Computed properties of PbRhCl6 (R-3m)

PbRhCl6 was modelled from BaRhF6 (R-3m) by replacing F by Cl, then replacing Ba by Pb.

Our DFT code relaxed the cell in PBEsol, with our DFT code's soft PAW datasets, plane waves to 420 eV, Gaussian smearing of 0.1 eV. That geometry also served for the hybrid HSE06 (VASP). A copy was also relaxed with the machine-learned potential SevenNet-l3i5.

Computing times, on virtual CPUs of a shared AMD EPYC server
Method | k-points | One run
PBEsol (our DFT code) | 7×7×7 | 43 s on 1 CPU
r2SCAN (our DFT code) | 7×7×7 | 38 s on 1 CPU
MS0 (VASP) | 7×7×7 | not given
HSE06 (VASP) | 6×6×6 | not given
SevenNet-l3i5 | n/a | under 1 s on 1 CPU
PBEsol+DMFT (w2dynamics) | 6×6×6 | not given
One run is the wall time to compute the 8-atom cell from scratch, at fixed geometry with those k-points, plus any analysis of its bands, orbitals and charges, which differs between methods. HSE06 (VASP) takes its exact exchange from every second k-point along each axis. DMFT's k-points and times are for primitive cells, which can have fewer atoms, and one run covers its bands and all the iterations of its loop.

The cell's proportions changed by 44% as it relaxed. Relaxed with PBEsol (GPAW) in place of PBEsol (our DFT code), this cell has proportions that differ by 2%, so its geometry is uncertain. HSE06 tends to make a metal's bands too wide and its moments too large, so a GGA is often nearer to measurement. The density of states is a broadened average over interpolated bands, and can be 20% or more from the value at the Fermi level itself.

The crystal is trigonal (R-3m). Its primitive cell in extended XYZ format, in Å:
8
Lattice="5.6526 3.2635 2.3014 -5.6526 3.2635 2.3014 0 -6.5271 2.3014" pbc="T T T"
Cl 1.609 -0.929 4.829
Cl -1.609 0.929 2.075
Cl 0 1.858 4.829
Cl 0 -1.858 2.075
Cl -1.609 -0.929 4.829
Cl 1.609 0.929 2.075
Rh 0 0 3.452
Pb 0 0 0

Property | Method and value
Formation energy (eV/atom) | PBEsol gives −0.774, SevenNet-l3i5 gives −0.733
Volume per atom (Å³) | PBEsol gives 31.84, SevenNet-l3i5 gives 30.99
Density of states at E_F (states/eV per atom) | PBEsol gives 0.50, HSE06 gives 0.36
Highest phonon at Γ (cm⁻¹) | PBEsol gives 326, SevenNet-l3i5 gives 300

It has no band gap in PBEsol, and the states at the Fermi level are mainly Cl p and Rh d. It has none in HSE06 either. In GPAW, PBEsol gives a volume per atom of 30.56 Å³. Local-orbital PBEsol in the program CP2K disagrees on the density of states at E_F, giving 0.83 states/eV per atom. The hybrid HSE06 in our DFT code has no result, as its electronic state failed the program's own checks. Dynamical mean-field theory (PBEsol+DMFT in w2dynamics; U = 4.5 eV and J = 0.67 eV on Rh d; a static U of 4 eV on Cl p) describes the paramagnet at 600 K. Such results depend on U and J, and some true Mott insulators stay metals. The paramagnet is a Fermi liquid. It has a mass enhancement of 1.0 and no large unscreened d moment.

At 0 K, PBEsol finds it unstable, with imaginary vibration at the zone centre (down to 27i cm⁻¹).